Relaxed structures: Ni3Pd

Hydrostatic pressure was applied to Ni3Pd. The atoms and the lattice relaxed at each pressure.

Ni3Pd (Cmmm), at 4 GPa, spin-polarized, relaxed in PBE (VASP):
{"group": "Cmmm", "cell": {"a": 2.645, "b": 4.323, "c": 8.457}, "sites": [["Ni", "2d", 0, 0, 0.5], ["Ni", "4l", 0, 0.5, 0.2637], ["Pd", "2a", 0, 0, 0]]}

Ni3Pd (Cmmm), at 8 GPa, spin-polarized, relaxed in PBE (VASP):
{"group": "Cmmm", "cell": {"a": 2.633, "b": 4.291, "c": 8.392}, "sites": [["Ni", "2d", 0, 0, 0.5], ["Ni", "4l", 0, 0.5, 0.2636], ["Pd", "2a", 0, 0, 0]]}

Ni3Pd (Cmmm), at 16 GPa, spin-polarized, relaxed in PBE (VASP):
{"group": "Cmmm", "cell": {"a": 2.615, "b": 4.233, "c": 8.277}, "sites": [["Ni", "2d", 0, 0, 0.5], ["Ni", "4l", 0, 0.5, 0.2636], ["Pd", "2a", 0, 0, 0]]}
